Relaxed structures: Ga3Al2P2Sb3

Shear strain was applied to Ga3Al2P2Sb3 between [110] and [001]. The strain is the decrease of the right angle between them, in hundredths of a radian. Indices refer to the conventional cell of the ordered crystal (I-4m2). Only the atoms relaxed in the strained cells.

Ga3Al2P2Sb3 (I-4m2), relaxed in HSE06 (VASP):
{"group": "I-4m2", "cell": {"a": 4.154, "c": 29.347}, "sites": [["Al", "4e", 0, 0, 0.3915], ["Ga", "2a", 0, 0, 0], ["Ga", "4e", 0, 0, 0.196], ["P", "4f", 0, 0.5, 0.6518], ["Sb", "2c", 0, 0.5, 0.25], ["Sb", "4f", 0, 0.5, 0.0539]]}

Ga3Al2P2Sb3 (I-4m2), +1.5% shear strain between [110] and [001], relaxed in HSE06 (VASP):
{"group": "C2", "cell": {"a": 5.875, "b": 5.875, "c": 14.921, "beta": 100.49}, "sites": [["Al", "4c", 0.1094, 0.5009, 0.2171], ["Ga", "2a", 0, 0.0017, 0], ["Ga", "4c", 0.1956, 0.0008, 0.3921], ["P", "4c", 0.0979, 0.2498, 0.6964], ["Sb", "2b", 0, 0.7482, 0.5], ["Sb", "4c", 0.1954, 0.7485, 0.8922]]}

Ga3Al2P2Sb3 (I-4m2), +1.5% shear strain between [110] and [001], relaxed in PBEsol (VASP):
{"group": "C2", "cell": {"a": 5.866, "b": 5.865, "c": 14.857, "beta": 100.52}, "sites": [["Al", "4c", 0.1102, 0.501, 0.2178], ["Ga", "2a", 0, 0.0016, 0], ["Ga", "4c", 0.1953, 0.001, 0.3921], ["P", "4c", 0.0975, 0.2501, 0.6958], ["Sb", "2b", 0, 0.7479, 0.5], ["Sb", "4c", 0.1952, 0.7481, 0.8923]]}

Ga3Al2P2Sb3 (I-4m2), +1.5% shear strain between [110] and [001], relaxed in r2SCAN (VASP):
{"group": "C2", "cell": {"a": 5.877, "b": 5.877, "c": 14.917, "beta": 100.5}, "sites": [["Al", "4c", 0.1097, 0.5009, 0.2174], ["Ga", "2a", 0, 0.0016, 0], ["Ga", "4c", 0.1953, 0.001, 0.3921], ["P", "4c", 0.098, 0.25, 0.6963], ["Sb", "2b", 0, 0.748, 0.5], ["Sb", "4c", 0.1954, 0.7483, 0.8923]]}

Ga3Al2P2Sb3 (I-4m2), +3% shear strain between [110] and [001], relaxed in HSE06 (VASP):
{"group": "C2", "cell": {"a": 5.875, "b": 5.875, "c": 14.879, "beta": 99.66}, "sites": [["Al", "4c", 0.1104, 0.5018, 0.217], ["Ga", "2a", 0, 0.0034, 0], ["Ga", "4c", 0.1953, 0.0018, 0.3921], ["P", "4c", 0.0975, 0.2495, 0.6964], ["Sb", "2b", 0, 0.7466, 0.5], ["Sb", "4c", 0.1946, 0.7469, 0.8923]]}

Ga3Al2P2Sb3 (I-4m2), +3% shear strain between [110] and [001], relaxed in PBEsol (VASP):
{"group": "C2", "cell": {"a": 5.866, "b": 5.865, "c": 14.815, "beta": 99.69}, "sites": [["Al", "4c", 0.1116, 0.5021, 0.2178], ["Ga", "2a", 0, 0.0033, 0], ["Ga", "4c", 0.1948, 0.002, 0.3921], ["P", "4c", 0.097, 0.2501, 0.6958], ["Sb", "2b", 0, 0.7461, 0.5], ["Sb", "4c", 0.1943, 0.7462, 0.8923]]}

Ga3Al2P2Sb3 (I-4m2), +3% shear strain between [110] and [001], relaxed in r2SCAN (VASP):
{"group": "C2", "cell": {"a": 5.878, "b": 5.877, "c": 14.875, "beta": 99.67}, "sites": [["Al", "4c", 0.1107, 0.5018, 0.2174], ["Ga", "2a", 0, 0.0039, 0], ["Ga", "4c", 0.1948, 0.0015, 0.3921], ["P", "4c", 0.0976, 0.2497, 0.6963], ["Sb", "2b", 0, 0.746, 0.5], ["Sb", "4c", 0.1943, 0.747, 0.8923]]}

Ga3Al2P2Sb3 (I-4m2), +4.5% shear strain between [110] and [001], relaxed in HSE06 (VASP):
{"group": "C2", "cell": {"a": 5.876, "b": 5.875, "c": 14.838, "beta": 98.83}, "sites": [["Al", "4c", 0.1113, 0.5028, 0.217], ["Ga", "2a", 0, 0.0049, 0], ["Ga", "4c", 0.195, 0.0027, 0.3921], ["P", "4c", 0.0971, 0.2494, 0.6964], ["Sb", "2b", 0, 0.745, 0.5], ["Sb", "4c", 0.1938, 0.7452, 0.8923]]}

Ga3Al2P2Sb3 (I-4m2), +4.5% shear strain between [110] and [001], relaxed in PBEsol (VASP):
{"group": "C2", "cell": {"a": 5.867, "b": 5.865, "c": 14.774, "beta": 98.86}, "sites": [["Al", "4c", 0.113, 0.5031, 0.2178], ["Ga", "2a", 0, 0.0049, 0], ["Ga", "4c", 0.1943, 0.0029, 0.3921], ["P", "4c", 0.0965, 0.2501, 0.6958], ["Sb", "2b", 0, 0.7442, 0.5], ["Sb", "4c", 0.1933, 0.7443, 0.8923]]}

Ga3Al2P2Sb3 (I-4m2), +4.5% shear strain between [110] and [001], relaxed in r2SCAN (VASP):
{"group": "C2", "cell": {"a": 5.878, "b": 5.877, "c": 14.834, "beta": 98.84}, "sites": [["Al", "4c", 0.1116, 0.5029, 0.2174], ["Ga", "2a", 0, 0.0053, 0], ["Ga", "4c", 0.1943, 0.0023, 0.3921], ["P", "4c", 0.0972, 0.2497, 0.6964], ["Sb", "2b", 0, 0.7441, 0.5], ["Sb", "4c", 0.1936, 0.7453, 0.8923]]}
